Crystal record: ScTiPd4Al2 (P4/mmm)

This crystal was derived from ScTiNi4Al2 (P4/mmm) by replacing Ni by Pd.

r2SCAN: meta-GGA DFT, gave the structure
HSE06: hybrid DFT, relaxed for itself
PBEsol: plane-wave DFT, relaxed for itself
MACE-MPA-0: machine-learned potential, relaxed for itself

Computing times, on virtual CPUs of a shared AMD EPYC server
Method | k-points | One run
r2SCAN | 9×9×6 | 62 s on 1 CPU
PBEsol | 9×9×6 | 47 s on 1 CPU
r2SCAN+rVV10 | 9×9×6 | 78 s on 1 CPU
HSE06 | 7×7×5 | 49 s on 4 CPUs
MACE-MPA-0 | n/a | under 1 s on 1 CPU
One run is the wall time to compute the 8-atom cell from scratch, at fixed geometry with those k-points, plus any analysis of its bands, orbitals and charges, which differs between methods.

HSE06 tends to make a metal's bands too wide and its moments too large, so a GGA is often nearer to measurement. The density of states is a broadened average over interpolated bands, and can be 20% or more from the value at the Fermi level itself.

The crystal is tetragonal (P4/mmm). Its primitive cell in POSCAR format:
ScTiPd4Al2
1.0
4.4313 0 0
0 4.4313 0
0 0 6.2973
Al Sc Ti Pd
2 1 1 4
Direct
0 0 0.5
0.5 0.5 0
0 0 0
0.5 0.5 0.5
0 0.5 0.2626
0 0.5 0.7374
0.5 0 0.2626
0.5 0 0.7374

Formation energy (eV/atom): r2SCAN gives −0.892, HSE06 gives −1.012, PBEsol gives −0.876, MACE-MPA-0 gives −0.857
Volume per atom (Å³): r2SCAN gives 15.46, HSE06 gives 15.48, PBEsol gives 15.20, MACE-MPA-0 gives 15.86
Bulk modulus (GPa): HSE06 gives 152, PBEsol gives 159, MACE-MPA-0 gives 130
Density of states at E_F (states/eV per atom): r2SCAN gives 0.54, HSE06 gives 0.39, PBEsol gives 0.59
Highest phonon at Γ (cm⁻¹): r2SCAN gives 315, HSE06 gives 297, PBEsol gives 316, MACE-MPA-0 gives 279

It has no band gap in r2SCAN, and the states at the Fermi level are mainly Ti d, Pd d and Al p. It has none in HSE06 either.

At 0 K, r2SCAN finds no imaginary vibration at the zone centre.